Relaxed structures: In4Se3

Biaxial strain was applied to In4Se3 in the (001) plane. Positive strain is tensile. The atoms and the rest of the lattice relaxed, so that the only stress is the imposed one.

In4Se3 (Pnnm), relaxed in PBEsol (VASP):
{"group": "Pnnm", "cell": {"a": 12.28, "b": 14.861, "c": 4.146}, "sites": [["In", "4g", 0.0231, 0.6835, 0.5], ["In", "4g", 0.1021, 0.9234, 0.5], ["In", "4g", 0.1458, 0.5269, 0.5], ["In", "4g", 0.1619, 0.2077, 0.5], ["Se", "4g", 0.1363, 0.7694, 0], ["Se", "4g", 0.1472, 0.0908, 0], ["Se", "4g", 0.1567, 0.4159, 0]]}

In4Se3 (Pnnm), +1.2% biaxial strain in the (001) plane, relaxed in PBEsol (VASP):
{"group": "Pnnm", "cell": {"a": 12.426, "b": 15.044, "c": 4.107}, "sites": [["In", "4g", 0.0234, 0.6844, 0.5], ["In", "4g", 0.1034, 0.9243, 0.5], ["In", "4g", 0.1458, 0.5298, 0.5], ["In", "4g", 0.1622, 0.21, 0.5], ["Se", "4g", 0.1371, 0.7704, 0], ["Se", "4g", 0.1493, 0.0933, 0], ["Se", "4g", 0.1573, 0.4189, 0]]}

In4Se3 (Pnnm), +2.4% biaxial strain in the (001) plane, relaxed in PBEsol (VASP):
{"group": "Pnnm", "cell": {"a": 12.574, "b": 15.222, "c": 4.07}, "sites": [["In", "4g", 0.0248, 0.6858, 0.5], ["In", "4g", 0.1052, 0.9254, 0.5], ["In", "4g", 0.1459, 0.5326, 0.5], ["In", "4g", 0.1621, 0.2122, 0.5], ["Se", "4g", 0.1385, 0.7717, 0], ["Se", "4g", 0.1513, 0.0959, 0], ["Se", "4g", 0.1579, 0.422, 0]]}

In4Se3 (Pnnm), +3.6% biaxial strain in the (001) plane, relaxed in PBEsol (VASP):
{"group": "Pnnm", "cell": {"a": 12.721, "b": 15.4, "c": 4.038}, "sites": [["In", "4g", 0.0262, 0.6877, 0.5], ["In", "4g", 0.1082, 0.9269, 0.5], ["In", "4g", 0.1457, 0.5359, 0.5], ["In", "4g", 0.1621, 0.2142, 0.5], ["Se", "4g", 0.1399, 0.7733, 0], ["Se", "4g", 0.1533, 0.0984, 0], ["Se", "4g", 0.1577, 0.4256, 0]]}

In4Se3 (Pnnm), +3.6% biaxial strain in the (001) plane, other dimensions held, relaxed in PBEsol (VASP):
{"group": "Pnnm", "cell": {"a": 12.721, "b": 15.4, "c": 4.146}, "sites": [["In", "4g", 0.026, 0.6886, 0.5], ["In", "4g", 0.1103, 0.9263, 0.5], ["In", "4g", 0.1456, 0.5359, 0.5], ["In", "4g", 0.163, 0.2125, 0.5], ["Se", "4g", 0.1388, 0.7723, 0], ["Se", "4g", 0.1538, 0.099, 0], ["Se", "4g", 0.1563, 0.428, 0]]}
